Relaxed structures: MgMoRh2

In MgMoRh2, one Mg atom in 8 was replaced by Ca, Cd or In. All runs used one cell of 32 atoms, in which the atoms and the lattice relaxed.

MgMoRh2 (P4/mmm), relaxed in GAM (VASP):
{"group": "P4/mmm", "cell": {"a": 2.896, "c": 7.191}, "sites": [["Mg", "1a", 0, 0, 0], ["Mo", "1b", 0, 0, 0.5], ["Rh", "2h", 0.5, 0.5, 0.2522]]}

MgMoRh2 (P4/mmm), relaxed in HSE06 (our DFT code):
{"group": "P4/mmm", "cell": {"a": 2.844, "c": 7.146}, "sites": [["Mg", "1a", 0, 0, 0], ["Mo", "1b", 0, 0, 0.5], ["Rh", "2h", 0.5, 0.5, 0.2537]]}

Ca substituting for Mg in MgMoRh2 (P4/mmm), 1 in 8, relaxed in r2SCAN (our DFT code):
{"group": "I4/mmm", "cell": {"a": 8.129, "c": 14.489}, "sites": [["Ca", "2a", 0, 0, 0], ["Mg", "2b", 0, 0, 0.5], ["Mg", "4c", 0, 0.5, 0], ["Mg", "8h", 0.2443, 0.2443, 0.5], ["Mo", "4d", 0, 0.5, 0.25], ["Mo", "4e", 0, 0, 0.2477], ["Mo", "8f", 0.25, 0.25, 0.25], ["Rh", "16n", 0, 0.249, 0.3708], ["Rh", "16n", 0, 0.255, 0.1296]]}

Ca substituting for Mg in MgMoRh2 (P4/mmm), 1 in 8, relaxed in PBEsol (our DFT code):
{"group": "I4/mmm", "cell": {"a": 8.071, "c": 14.518}, "sites": [["Ca", "2a", 0, 0, 0], ["Mg", "2b", 0, 0, 0.5], ["Mg", "4c", 0, 0.5, 0], ["Mg", "8h", 0.2447, 0.2447, 0.5], ["Mo", "4d", 0, 0.5, 0.25], ["Mo", "4e", 0, 0, 0.2475], ["Mo", "8f", 0.25, 0.25, 0.25], ["Rh", "16n", 0, 0.249, 0.37], ["Rh", "16n", 0, 0.2546, 0.1302]]}

Ca substituting for Mg in MgMoRh2 (P4/mmm), 1 in 8, relaxed in GAM (VASP):
{"group": "I4/mmm", "cell": {"a": 8.219, "c": 14.575}, "sites": [["Ca", "2a", 0, 0, 0], ["Mg", "2b", 0, 0, 0.5], ["Mg", "4c", 0, 0.5, 0], ["Mg", "8h", 0.2445, 0.2445, 0.5], ["Mo", "4d", 0, 0.5, 0.25], ["Mo", "4e", 0, 0, 0.2482], ["Mo", "8f", 0.25, 0.25, 0.25], ["Rh", "16n", 0, 0.249, 0.3718], ["Rh", "16n", 0, 0.2548, 0.1284]]}

Ca substituting for Mg in MgMoRh2 (P4/mmm), 1 in 8, relaxed in HSE06 (our DFT code):
{"group": "I4/mmm", "cell": {"a": 8.072, "c": 14.477}, "sites": [["Ca", "2a", 0, 0, 0], ["Mg", "2b", 0, 0, 0.5], ["Mg", "4c", 0, 0.5, 0], ["Mg", "8h", 0.2444, 0.2444, 0.5], ["Mo", "4d", 0, 0.5, 0.25], ["Mo", "4e", 0, 0, 0.2474], ["Mo", "8f", 0.25, 0.25, 0.25], ["Rh", "16n", 0, 0.2491, 0.371], ["Rh", "16n", 0, 0.2549, 0.1295]]}

Cd substituting for Mg in MgMoRh2 (P4/mmm), 1 in 8, relaxed in r2SCAN (our DFT code):
{"group": "I4/mmm", "cell": {"a": 8.08, "c": 14.504}, "sites": [["Cd", "2a", 0, 0, 0], ["Mg", "2b", 0, 0, 0.5], ["Mg", "4c", 0, 0.5, 0], ["Mg", "8h", 0.2491, 0.2491, 0], ["Mo", "4d", 0, 0.5, 0.25], ["Mo", "4e", 0, 0, 0.2535], ["Mo", "8f", 0.25, 0.25, 0.25], ["Rh", "16n", 0, 0.2504, 0.3729], ["Rh", "16n", 0, 0.2505, 0.1297]]}

Cd substituting for Mg in MgMoRh2 (P4/mmm), 1 in 8, relaxed in PBEsol (our DFT code):
{"group": "I4/mmm", "cell": {"a": 8.025, "c": 14.528}, "sites": [["Cd", "2a", 0, 0, 0], ["Mg", "2b", 0, 0, 0.5], ["Mg", "4c", 0, 0.5, 0], ["Mg", "8h", 0.2489, 0.2489, 0], ["Mo", "4d", 0, 0.5, 0.25], ["Mo", "4e", 0, 0, 0.2533], ["Mo", "8f", 0.25, 0.25, 0.25], ["Rh", "16n", 0, 0.2501, 0.1304], ["Rh", "16n", 0, 0.2505, 0.372]]}

Cd substituting for Mg in MgMoRh2 (P4/mmm), 1 in 8, relaxed in GAM (VASP):
{"group": "I4/mmm", "cell": {"a": 8.174, "c": 14.594}, "sites": [["Cd", "2a", 0, 0, 0], ["Mg", "2b", 0, 0, 0.5], ["Mg", "4c", 0, 0.5, 0], ["Mg", "8h", 0.2497, 0.2497, 0], ["Mo", "4d", 0, 0.5, 0.25], ["Mo", "4e", 0, 0, 0.2511], ["Mo", "8f", 0.25, 0.25, 0.25], ["Rh", "16n", 0, 0.25, 0.3732], ["Rh", "16n", 0, 0.2515, 0.1287]]}

Cd substituting for Mg in MgMoRh2 (P4/mmm), 1 in 8, relaxed in HSE06 (our DFT code):
{"group": "I4/mmm", "cell": {"a": 8.028, "c": 14.479}, "sites": [["Cd", "2a", 0, 0, 0], ["Mg", "2b", 0, 0, 0.5], ["Mg", "4c", 0, 0.5, 0], ["Mg", "8h", 0.2492, 0.2492, 0], ["Mo", "4d", 0, 0.5, 0.25], ["Mo", "4e", 0, 0, 0.2539], ["Mo", "8f", 0.25, 0.25, 0.25], ["Rh", "16n", 0, 0.2504, 0.373], ["Rh", "16n", 0, 0.2506, 0.1298]]}

In substituting for Mg in MgMoRh2 (P4/mmm), 1 in 8, relaxed in r2SCAN (our DFT code):
{"group": "I4/mmm", "cell": {"a": 8.092, "c": 14.454}, "sites": [["In", "2a", 0, 0, 0], ["Mg", "2b", 0, 0, 0.5], ["Mg", "4c", 0, 0.5, 0], ["Mg", "8h", 0.2483, 0.2483, 0.5], ["Mo", "4d", 0, 0.5, 0.25], ["Mo", "4e", 0, 0, 0.253], ["Mo", "8f", 0.25, 0.25, 0.25], ["Rh", "16n", 0, 0.2503, 0.1284], ["Rh", "16n", 0, 0.2504, 0.3726]]}

In substituting for Mg in MgMoRh2 (P4/mmm), 1 in 8, relaxed in PBEsol (our DFT code):
{"group": "I4/mmm", "cell": {"a": 8.037, "c": 14.488}, "sites": [["In", "2a", 0, 0, 0], ["Mg", "2b", 0, 0, 0.5], ["Mg", "4c", 0, 0.5, 0], ["Mg", "8h", 0.2483, 0.2483, 0.5], ["Mo", "4d", 0, 0.5, 0.25], ["Mo", "4e", 0, 0, 0.2528], ["Mo", "8f", 0.25, 0.25, 0.25], ["Rh", "16n", 0, 0.2501, 0.1292], ["Rh", "16n", 0, 0.2505, 0.3717]]}

In substituting for Mg in MgMoRh2 (P4/mmm), 1 in 8, relaxed in GAM (VASP):
{"group": "I4/mmm", "cell": {"a": 8.182, "c": 14.543}, "sites": [["In", "2a", 0, 0, 0], ["Mg", "2b", 0, 0, 0.5], ["Mg", "4c", 0, 0.5, 0], ["Mg", "8h", 0.2481, 0.2481, 0.5], ["Mo", "4d", 0, 0.5, 0.25], ["Mo", "4e", 0, 0, 0.2507], ["Mo", "8f", 0.25, 0.25, 0.25], ["Rh", "16n", 0, 0.25, 0.3731], ["Rh", "16n", 0, 0.2511, 0.1273]]}

In substituting for Mg in MgMoRh2 (P4/mmm), 1 in 8, relaxed in HSE06 (our DFT code):
{"group": "I4/mmm", "cell": {"a": 8.04, "c": 14.425}, "sites": [["In", "2a", 0, 0, 0], ["Mg", "2b", 0, 0, 0.5], ["Mg", "4c", 0, 0.5, 0], ["Mg", "8h", 0.2482, 0.2482, 0.5], ["Mo", "4d", 0, 0.5, 0.25], ["Mo", "4e", 0, 0, 0.2533], ["Mo", "8f", 0.25, 0.25, 0.25], ["Rh", "16n", 0, 0.2503, 0.1283], ["Rh", "16n", 0, 0.2504, 0.3728]]}
